Relaxed structures: InAlO3

The amount of N in InAlO3 was varied, by putting it in place of one O atom (3-fold site) in cells of 20 and 10 atoms. In each cell the atoms and the lattice relaxed.

N substituting for O (3-fold site) in InAlO3 (Imma), 8.33% N, spin-polarized, relaxed in PBE (Quantum ESPRESSO):
20
Lattice="0 0 5.1088 -5.3327 0 0 0 -7.6676 0" pbc="T T T"
Al -2.666 -3.81 0.006
Al -2.666 -0.024 0.006
In 0 -1.917 0.154
N -2.666 -5.751 0.671
O -4.004 -3.302 1.278
O -1.328 -3.302 1.278
O -4.004 -0.532 1.278
O -1.328 -0.532 1.278
O 0 -5.751 1.871
In -2.666 -1.917 2.398
Al 0 -3.812 2.549
Al 0 -0.022 2.549
In -2.666 -5.751 2.754
O 0 -1.917 3.205
O -4.009 -7.166 3.832
O -1.323 -7.166 3.832
O -4.009 -4.335 3.832
O -1.323 -4.335 3.832
O -2.666 -1.917 4.459
In 0 -5.751 4.917

N substituting for O (3-fold site) in InAlO3 (Imma), 16.7% N, spin-polarized, relaxed in PBE (Quantum ESPRESSO):
10
Lattice="0 0 5.1167 2.6768 3.8665 2.5584 -2.6768 3.8665 2.5584" pbc="T T T"
O 0 1.933 1.871
Al 0 0.003 2.558
Al 0 3.863 2.558
O -1.334 3.34 3.84
O 1.334 3.34 3.84
In 0 1.933 4.921
In 0 5.8 5.317
O -1.343 4.393 6.398
O 1.343 4.393 6.398
N 0 5.8 8.351
